Relaxed structures: Ca4Mg7Zn

Biaxial strain was applied to Ca4Mg7Zn in the (001) plane. Positive strain is tensile. Indices refer to the conventional cell of the ordered crystal (Amm2). On the hexagonal axes of the simpler crystal in which Mg and Zn aren't told apart, (001) is of the type {10-10}. The atoms and the rest of the lattice relaxed, so that the only stress is the imposed one.

Ca4Mg7Zn (Amm2), -1% biaxial strain in the (001) plane, relaxed in PBEsol (GPAW):
{"group": "Amm2", "cell": {"a": 9.612, "b": 6.096, "c": 10.649}, "sites": [["Ca", "4c", 0.1832, 0, 0.335], ["Ca", "4c", 0.3072, 0, 0.669], ["Mg", "2b", 0.5, 0, 0.1671], ["Mg", "4c", 0.2418, 0, 0.992], ["Mg", "4d", 0, 0.2446, 0.5906], ["Mg", "4e", 0.5, 0.2457, 0.4152], ["Zn", "2a", 0, 0, 0.8293]]}

Ca4Mg7Zn (Amm2), +1% biaxial strain in the (001) plane, relaxed in PBEsol (GPAW):
{"group": "Amm2", "cell": {"a": 9.806, "b": 6.219, "c": 10.519}, "sites": [["Ca", "4c", 0.1834, 0, 0.3335], ["Ca", "4c", 0.3066, 0, 0.6694], ["Mg", "2b", 0.5, 0, 0.1687], ["Mg", "4c", 0.2417, 0, 0.993], ["Mg", "4d", 0, 0.2437, 0.5885], ["Mg", "4e", 0.5, 0.2455, 0.417], ["Zn", "2a", 0, 0, 0.8286]]}

Ca4Mg7Zn (Amm2), +2% biaxial strain in the (001) plane, relaxed in PBEsol (GPAW):
{"group": "Amm2", "cell": {"a": 9.903, "b": 6.28, "c": 10.451}, "sites": [["Ca", "4c", 0.1836, 0, 0.3329], ["Ca", "4c", 0.3064, 0, 0.6694], ["Mg", "2b", 0.5, 0, 0.1694], ["Mg", "4c", 0.2417, 0, 0.9935], ["Mg", "4d", 0, 0.2433, 0.5875], ["Mg", "4e", 0.5, 0.2455, 0.4178], ["Zn", "2a", 0, 0, 0.8283]]}

Ca4Mg7Zn (Amm2), +2% biaxial strain in the (001) plane, other dimensions held, relaxed in PBEsol (GPAW):
{"group": "Amm2", "cell": {"a": 9.903, "b": 6.28, "c": 10.586}, "sites": [["Ca", "4c", 0.1835, 0, 0.3335], ["Ca", "4c", 0.3064, 0, 0.6694], ["Mg", "2b", 0.5, 0, 0.1688], ["Mg", "4c", 0.2415, 0, 0.9931], ["Mg", "4d", 0, 0.2435, 0.5884], ["Mg", "4e", 0.5, 0.2456, 0.4172], ["Zn", "2a", 0, 0, 0.8284]]}
